Relaxed structures: Ge5Si3

One point defect at a time was put into Ge5Si3: Ge vacancy (site 1 of 5); Ge vacancy (site 3 of 5); H interstitial. The perfect cell has 32 atoms. Its lattice was held, and the atoms relaxed.

A neutral Ge vacancy (site 1 of 5) in Ge5Si3 (P3m1), 32-atom cell, relaxed in PBEsol (GPAW):
{"group": "P3m1", "cell": {"a": 7.888, "c": 12.932}, "sites": [["Ge", "1a", 0, 0, 0.5554], ["Ge", "1b", "1/3", "2/3", 0.6583], ["Ge", "1b", "1/3", "2/3", 0.8502], ["Ge", "1c", "2/3", "1/3", 0.343], ["Ge", "3d", 0.006, 0.503, 0.4026], ["Ge", "3d", 0.149, 0.2979, 0.348], ["Ge", "3d", 0.3194, 0.1597, 0.653], ["Ge", "3d", 0.3309, 0.1654, 0.8481], ["Ge", "3d", 0.5017, 0.0033, 0.5925], ["Si", "1a", 0, 0, 0.0944], ["Si", "1a", 0, 0, 0.9123], ["Si", "1c", "2/3", "1/3", 0.1542], ["Si", "3d", 0.1655, 0.331, 0.1562], ["Si", "3d", 0.5001, 0.0001, 0.0969], ["Si", "3d", 0.5002, 0.0004, 0.9121]]}

A neutral Ge vacancy (site 3 of 5) in Ge5Si3 (P3m1), 32-atom cell, relaxed in PBEsol (GPAW):
{"group": "P3m1", "cell": {"a": 7.888, "c": 12.932}, "sites": [["Ge", "1b", "1/3", "2/3", 0.4011], ["Ge", "1b", "1/3", "2/3", 0.5919], ["Ge", "1c", "2/3", "1/3", 0.6528], ["Ge", "1c", "2/3", "1/3", 0.8497], ["Ge", "3d", 0.1655, 0.3311, 0.6596], ["Ge", "3d", 0.1663, 0.3325, 0.8513], ["Ge", "3d", 0.2831, 0.1416, 0.3916], ["Ge", "3d", 0.3288, 0.1644, 0.5844], ["Ge", "3d", 0.504, 0.008, 0.344], ["Si", "1a", 0, 0, 0.1565], ["Si", "1b", "1/3", "2/3", 0.0951], ["Si", "1b", "1/3", "2/3", 0.9129], ["Si", "3d", 0.0021, 0.5011, 0.1554], ["Si", "3d", 0.3321, 0.166, 0.915], ["Si", "3d", 0.3336, 0.1668, 0.0993]]}

A neutral H interstitial in Ge5Si3 (P3m1), 32-atom cell, spin-polarized, relaxed in PBEsol (GPAW):
33
Lattice="3.944 6.8311 0 3.944 -6.8311 0 0 0 -12.9318" pbc="T T T"
Si 1.972 -3.415 -11.859
Si 5.916 -3.346 -11.88
Si 4.004 -0.035 -11.88
Si 7.828 -0.035 -11.88
Ge 1.972 1.139 -11.511
Ge 3.931 -2.284 -11.042
Ge 5.916 1.154 -11.042
Ge 3.957 4.547 -11.042
H 1.972 1.136 -9.807
Ge 3.926 -2.287 -8.572
Ge 5.916 1.16 -8.572
Ge 3.962 4.544 -8.572
Ge 1.972 1.139 -8.139
Ge 1.972 -3.415 -7.677
Ge 5.916 -3.335 -7.657
Ge 4.013 -0.04 -7.657
Ge 7.819 -0.04 -7.657
Ge 1.972 -3.415 -5.236
Ge 5.916 -3.398 -5.219
Ge 3.959 -0.009 -5.219
Ge 7.872 -0.009 -5.219
Ge 3.945 -4.555 -4.397
Ge 1.972 -1.137 -4.397
Ge 5.916 -1.139 -4.363
Ge 3.943 2.276 -4.397
Si 3.946 -4.555 -1.974
Si 1.972 -1.136 -1.974
Si 5.916 -1.139 -1.983
Si 3.942 2.276 -1.974
Si 1.972 -3.415 -1.267
Si 5.916 -3.405 -1.28
Si 3.953 -0.005 -1.281
Si 7.879 -0.005 -1.281
